Relaxed structures: Ga4Al4N5P3

The amount of C in Ga4Al4N5P3 was varied, by putting it in place of one N atom (site 3 of 5) in cells of 32 and 16 atoms. In each cell the atoms and the lattice relaxed.

C substituting for N (site 3 of 5) in Ga4Al4N5P3 (Pm), 10% C, relaxed in PBE (VASP):
32
Lattice="-4.8783 3.3649 -0.0145 4.8783 3.3649 0.0145 -0.0413 -3.3649 -14.0185" pbc="T T T"
P 1.18 -1.682 -13.985
P 1.184 1.682 -13.945
P -1.195 0.002 -12.101
P 3.684 -0.002 -12.086
Al -2.777 1.682 -11.827
Al 2.108 1.682 -11.775
N -3.731 1.682 -10.228
N 1.159 1.682 -10.155
Al 0.129 -0.01 -10.076
Al 0.129 3.375 -10.076
N -1.15 0.001 -8.675
Ga -2.344 1.682 -8.651
N -1.15 3.364 -8.675
Ga 2.556 1.682 -8.644
C -3.607 1.682 -7.117
N 1.277 1.682 -7.099
Ga 0.133 -0.032 -7.023
Ga 0.133 3.397 -7.023
Ga -2.326 1.682 -5.63
Ga 2.566 1.682 -5.614
N -1.185 -0.002 -5.434
N -1.185 3.367 -5.434
Al -0.39 -0.008 -3.712
P -3.655 1.682 -3.678
P 1.209 1.682 -3.704
Al -0.39 3.373 -3.712
N -1.211 3.366 -1.972
N 3.667 3.364 -1.957
Ga -2.323 1.682 -1.824
Ga 2.556 1.682 -1.842
Al -0.294 3.368 -0.319
Al 4.584 3.361 -0.305

C substituting for N (site 3 of 5) in Ga4Al4N5P3 (Pm), 20% C, relaxed in PBE (VASP):
16
Lattice="0 -3.3138 0 -4.9575 0 -0.0152 -0.0443 0 -14.0714" pbc="T T T"
P -3.745 -1.657 -14.033
P -1.207 0 -12.151
Al -2.823 -1.657 -11.852
N -3.787 -1.657 -10.268
Al -4.817 0 -10.118
Ga -2.367 -1.657 -8.686
N -1.165 0 -8.735
C -3.65 -1.657 -7.147
Ga -4.859 0 -7.064
Ga -2.356 -1.657 -5.65
N -1.204 0 -5.424
P -3.713 -1.657 -3.701
Al -0.4 0 -3.72
N -1.233 0 -1.972
Ga -2.369 -1.657 -1.853
Al -0.319 0 -0.321
